Tetragonal MoPt4 from first principles

This crystal was modelled from MoNi4 (I4/m) by replacing Ni by Pt.

How was it computed?
Structure relaxed by r2SCAN in our DFT code. Relaxed separately: the hybrid HSE06 (our DFT code).

Computing times, on virtual CPUs of a shared Intel Xeon server
Method | k-points | One run
r2SCAN (our DFT code) | 11×11×11 | 2 min on 1 CPU
r2SCAN+rVV10 (our DFT code) | 11×11×11 | 62 s on 1 CPU
HSE12 (our DFT code) | 9×9×9 | 60 s on 8 CPUs
HSE06 (our DFT code) | 9×9×9 | 60 s on 8 CPUs
One run is the wall time to compute the 5-atom cell from scratch, at fixed geometry with those k-points, plus any analysis of its bands, orbitals and charges, which differs between methods.

The plasma energy is the unscreened one, from the bands' slopes on the Fermi surface, which was sampled on a fine grid of its own, and not on the k-mesh. It is not the plasmon's energy, which is shifted by transitions between bands. Among metals that have been measured, Drude fits to optical data mostly come within 10% of such values for simple and noble metals. They are up to about 40% lower for transition metals and their compounds, and lower still for strongly correlated ones. The mean over directions is a root mean square. Spin-orbit coupling can matter with Pt: in tests on metals with 5d elements, it lowered the plasma energy by 5% typically and 17% at most. The resistivity is only the part that phonons cause in a perfect, ordered crystal, by the Boltzmann equation with harmonic phonons and no thermal expansion. In tests, half of 74 compounds measured 1.1 to 2 times r2SCAN's value, or 1.2 to 2.1 times PBEsol's, in part from their defects. A quarter measured more, carbides often several times as much, and a few about a third less than was computed. Spin-orbit coupling is left out, and can matter with Pt: in tests with Ta, W, Re, Ir and Pt, leaving it out put the resistivity 4 to 36% low. The mean over directions is the inverse of the mean conductivity, and is near a polycrystal's value. HSE06 tends to make a metal's bands too wide and its moments too large, so a GGA is often nearer to measurement.

Where are the atoms?
The crystal is tetragonal (I4/m). Its primitive cell in extended XYZ format, in Å:
5
Lattice="-3.1185 3.1185 1.9524 3.1185 -3.1185 1.9524 3.1185 3.1185 -1.9524" pbc="T T T"
Pt 2.479 1.28 0
Pt 0.64 1.839 1.952
Pt 1.28 3.758 0
Pt 1.839 -0.64 1.952
Mo 0 0 0

What does the calculation predict?
Method | Formation energy (eV/atom) | Volume per atom (Å³) | Resistivity from phonons at 300 K (mean over directions), in μΩ cm | Drude plasma energy (mean over directions), in eV
r2SCAN | −0.280 | 15.19 | 27.5 | 4.06
HSE06 | −0.310 | 15.00 | n/a | n/a

It has no band gap in r2SCAN, and the states at the Fermi level are mainly Pt d. It has none in HSE12 or HSE06 either. VdW-DF2 in the program VASP disagrees on the volume per atom, giving 17.01 Å³. The force field EAM has no result, as it relaxes the parent to another structure.

What has been measured?
A sample of this composition has been made, with a cell that fits Fm-3m (Liu et al., 2009).

What is known of its stability?
At 0 K, r2SCAN finds no imaginary vibration in a supercell of 320 atoms.